Relaxed structures: Pt2Se3Te

One point defect at a time was put into Pt2Se3Te: Pt vacancy (site 2 of 4); Se-on-Pt antisite (site 3 of 4). The perfect cell has 36 atoms. Its lattice was held, and the atoms relaxed.

Pt2Se3Te (P3m1), relaxed in r2SCAN+D3(BJ):
{"group": "P3m1", "cell": {"a": 3.819, "c": 20.567}, "sites": [["Pt", "1c", "2/3", "1/3", 0.2525], ["Pt", "1c", "2/3", "1/3", 0.5097], ["Pt", "1c", "2/3", "1/3", 0.7506], ["Pt", "1c", "2/3", "1/3", 0.9916], ["Se", "1a", 0, 0, 0.6899], ["Se", "1a", 0, 0, 0.9305], ["Se", "1b", "1/3", "2/3", 0.0524], ["Se", "1b", "1/3", "2/3", 0.3156], ["Se", "1b", "1/3", "2/3", 0.5728], ["Se", "1b", "1/3", "2/3", 0.8113], ["Te", "1a", 0, 0, 0.1826], ["Te", "1a", 0, 0, 0.4405]]}

Pt2Se3Te (P3m1), relaxed in rVV10:
{"group": "P3m1", "cell": {"a": 3.909, "c": 20.723}, "sites": [["Pt", "1c", "2/3", "1/3", 0.0079], ["Pt", "1c", "2/3", "1/3", 0.2487], ["Pt", "1c", "2/3", "1/3", 0.4903], ["Pt", "1c", "2/3", "1/3", 0.7487], ["Se", "1a", 0, 0, 0.0699], ["Se", "1a", 0, 0, 0.3103], ["Se", "1b", "1/3", "2/3", 0.1872], ["Se", "1b", "1/3", "2/3", 0.4263], ["Se", "1b", "1/3", "2/3", 0.6847], ["Se", "1b", "1/3", "2/3", 0.9463], ["Te", "1a", 0, 0, 0.5604], ["Te", "1a", 0, 0, 0.8193]]}

A neutral Pt vacancy (site 2 of 4) in Pt2Se3Te (P3m1), 36-atom cell, relaxed in r2SCAN+D3(BJ):
{"group": "P31m", "cell": {"a": 6.615, "c": 20.567}, "sites": [["Pt", "1a", 0, 0, 0.0004], ["Pt", "1a", 0, 0, 0.2514], ["Pt", "1a", 0, 0, 0.4972], ["Pt", "2b", "1/3", "2/3", 0.0001], ["Pt", "2b", "1/3", "2/3", 0.2514], ["Pt", "2b", "1/3", "2/3", 0.4992], ["Pt", "2b", "1/3", "2/3", 0.7453], ["Se", "3c", 0, 0.3327, 0.061], ["Se", "3c", 0, 0.3333, 0.3124], ["Se", "3c", 0, 0.6528, 0.681], ["Se", "3c", 0, 0.6634, 0.9384], ["Se", "3c", 0, 0.6657, 0.4359], ["Se", "3c", 0, 0.6669, 0.1904], ["Te", "3c", 0, 0.3278, 0.8152], ["Te", "3c", 0, 0.333, 0.5689]]}

A neutral Pt vacancy (site 2 of 4) in Pt2Se3Te (P3m1), 36-atom cell, relaxed in rVV10:
{"group": "P31m", "cell": {"a": 6.77, "c": 20.723}, "sites": [["Pt", "1a", 0, 0, 0.5058], ["Pt", "1a", 0, 0, 0.7501], ["Pt", "1a", 0, 0, 0.9962], ["Pt", "2b", "1/3", "2/3", 0.2535], ["Pt", "2b", "1/3", "2/3", 0.5042], ["Pt", "2b", "1/3", "2/3", 0.7501], ["Pt", "2b", "1/3", "2/3", 0.9962], ["Se", "3c", 0, 0.3332, 0.8119], ["Se", "3c", 0, 0.3343, 0.5682], ["Se", "3c", 0, 0.3369, 0.0589], ["Se", "3c", 0, 0.3461, 0.3181], ["Se", "3c", 0, 0.6666, 0.6883], ["Se", "3c", 0, 0.6674, 0.9347], ["Te", "3c", 0, 0.6667, 0.4333], ["Te", "3c", 0, 0.6727, 0.1829]]}

A neutral Se-on-Pt antisite (site 3 of 4) in Pt2Se3Te (P3m1), 36-atom cell, relaxed in r2SCAN+D3(BJ):
{"group": "P31m", "cell": {"a": 6.615, "c": 20.567}, "sites": [["Pt", "1a", 0, 0, 0.0084], ["Pt", "1a", 0, 0, 0.2451], ["Pt", "1a", 0, 0, 0.7519], ["Pt", "2b", "1/3", "2/3", 0.0086], ["Pt", "2b", "1/3", "2/3", 0.2464], ["Pt", "2b", "1/3", "2/3", 0.4892], ["Pt", "2b", "1/3", "2/3", 0.7528], ["Se", "1a", 0, 0, 0.4846], ["Se", "3c", 0, 0.3316, 0.3072], ["Se", "3c", 0, 0.3331, 0.0695], ["Se", "3c", 0, 0.638, 0.4213], ["Se", "3c", 0, 0.6642, 0.6888], ["Se", "3c", 0, 0.6657, 0.1858], ["Se", "3c", 0, 0.6665, 0.9481], ["Te", "3c", 0, 0.3317, 0.8216], ["Te", "3c", 0, 0.3377, 0.5631]]}

A neutral Se-on-Pt antisite (site 3 of 4) in Pt2Se3Te (P3m1), 36-atom cell, relaxed in rVV10:
{"group": "P31m", "cell": {"a": 6.77, "c": 20.723}, "sites": [["Pt", "1a", 0, 0, 0.2481], ["Pt", "1a", 0, 0, 0.7547], ["Pt", "1a", 0, 0, 0.9918], ["Pt", "2b", "1/3", "2/3", 0.2475], ["Pt", "2b", "1/3", "2/3", 0.5103], ["Pt", "2b", "1/3", "2/3", 0.7537], ["Pt", "2b", "1/3", "2/3", 0.9917], ["Se", "1a", 0, 0, 0.515], ["Se", "3c", 0, 0.3334, 0.0531], ["Se", "3c", 0, 0.3339, 0.815], ["Se", "3c", 0, 0.3354, 0.3123], ["Se", "3c", 0, 0.362, 0.5792], ["Se", "3c", 0, 0.6668, 0.9299], ["Se", "3c", 0, 0.6679, 0.6919], ["Te", "3c", 0, 0.6599, 0.4356], ["Te", "3c", 0, 0.668, 0.1778]]}
